Crystal record: ScTaO4 (Pnc2)

The starting structure is that of ZrO2 (Pca2_1), with Zr replaced by equal parts of Sc and Ta in one ordered arrangement.

Structure relaxed by PBEsol in a DFT program. Also run on that structure: the hybrid HSE06+D3(BJ). Relaxed separately: the machine-learned potential MACE-MPA-0 and r2SCAN.

Computing times, on virtual CPUs of a shared Intel Xeon (Granite Rapids) server
Method | k-points | One run
PBEsol | 5×5×4 | 56 s on 1 CPU
r2SCAN | 5×5×4 | 36 s on 1 CPU
HSE06+D3(BJ) | 3×3×3 | 79 s on 1 CPU
MACE-MPA-0 | n/a | under 1 s on 1 CPU
One run is the wall time to compute the 12-atom cell from scratch, at fixed geometry with those k-points, plus any analysis of its bands, orbitals and charges, which differs between methods.

data_ScTaO4
_symmetry_space_group_name_H-M 'Pnc2'
_symmetry_Int_Tables_number 30
_cell_length_a 5.124
_cell_length_b 4.772
_cell_length_c 5.665
_cell_angle_alpha 90
_cell_angle_beta 90
_cell_angle_gamma 90
loop_
_atom_site_label
_atom_site_fract_x
_atom_site_fract_y
_atom_site_fract_z
O1 0.1851 0.2126 0.1399
O2 0.6584 0.237 0.3611
Sc1 0 0 0.4255
Ta1 0.5 0 0.0724

Sc has 6 O at 2.06 to 2.13 Å; Ta has 6 O at 1.91 to 2.15 Å.

Property | Method and value
Band gap (eV) | PBEsol gives 3.61, HSE06+D3(BJ) gives 5.23, r2SCAN gives 4.15
Formation energy (eV/atom) | PBEsol gives −3.247, MACE-MPA-0 gives −3.353, r2SCAN gives −3.470
Volume per atom (Å³) | PBEsol gives 11.54, MACE-MPA-0 gives 11.95, r2SCAN gives 11.65
Bulk modulus (GPa) | PBEsol gives 181, MACE-MPA-0 gives 161, r2SCAN gives 187
Harmonic-mean electron mass (m_e) | PBEsol gives 1.381, r2SCAN gives 1.521
Harmonic-mean hole mass (m_e) | PBEsol gives 2.51, r2SCAN gives 2.72
Shear modulus (GPa) | PBEsol gives 75, MACE-MPA-0 gives 70, r2SCAN gives 79

In PBEsol the gap is direct; the valence edge is mainly O p; the conduction edge is mainly Ta d.

At 0 K, PBEsol finds no imaginary vibration at the zone centre.